Relaxed structures: Bi3SbSe2Te4

Sheets with different numbers of (100) layers were taken from layered Bi3SbSe2Te4, stacked as in the bulk. Indices refer to the conventional cell of the ordered crystal (Cm). On the hexagonal axes of the simpler crystal in which Sb and Bi aren't told apart, (100) is of the type {0001}. Each sheet stands free in vacuum, and its atoms and in-plane lattice relaxed.

Bi3SbSe2Te4 (Cm), relaxed in PBE+D3(BJ) (GPAW):
{"group": "Cm", "cell": {"a": 19.744, "b": 4.275, "c": 7.41, "beta": 97.17}, "sites": [["Bi", "2a", 0.1013, 0, 0.7017], ["Bi", "2a", 0.3919, 0.5, 0.2981], ["Bi", "2a", 0.3952, 0, 0.7979], ["Sb", "2a", 0.104, 0.5, 0.1999], ["Se", "2a", 0.3154, 0.5, 0.6065], ["Se", "2a", 0.316, 0, 0.1035], ["Te", "2a", 0.1903, 0, 0.3906], ["Te", "2a", 0.1912, 0.5, 0.9038], ["Te", "2a", 0.4967, 0, 0.4944], ["Te", "2a", 0.4979, 0.5, 0.0035]]}

A sheet of Bi3SbSe2Te4 (Cm), 1 layer, relaxed in PBE+D3(BJ) (GPAW):
10
Lattice="7.3554 0 0 0 4.2398 0 0 0 20.3709" pbc="T T F"
Te 4.961 0 6.5
Te 1.162 2.12 6.474
Sb 6.144 2.12 8.222
Bi 2.444 0 8.26
Te 7.322 0 10.258
Te 3.712 2.12 10.289
Bi 1.225 2.12 12.339
Bi 4.898 0 12.417
Se 2.439 0 13.871
Se 6.146 2.12 13.894

A sheet of Bi3SbSe2Te4 (Cm), 2 layers, relaxed in PBE+D3(BJ) (GPAW):
20
Lattice="7.377 0 0 0 4.2536 0 0 0 30.1819" pbc="T T F"
Te 1.156 2.127 6.44
Te 4.976 0 6.471
Bi 2.443 0 8.211
Sb 6.152 2.127 8.188
Te 7.347 0 10.221
Te 3.716 2.127 10.242
Bi 4.908 0 12.34
Bi 1.227 2.127 12.287
Se 2.448 0 13.836
Se 6.158 2.127 13.828
Te 7.331 0 16.343
Te 3.736 2.127 16.359
Sb 4.936 0 18.073
Bi 1.228 2.127 18.132
Te 6.111 2.127 20.114
Te 2.503 0 20.15
Bi 0.005 0 22.189
Bi 3.691 2.127 22.276
Se 4.942 0 23.742
Se 1.218 2.127 23.715
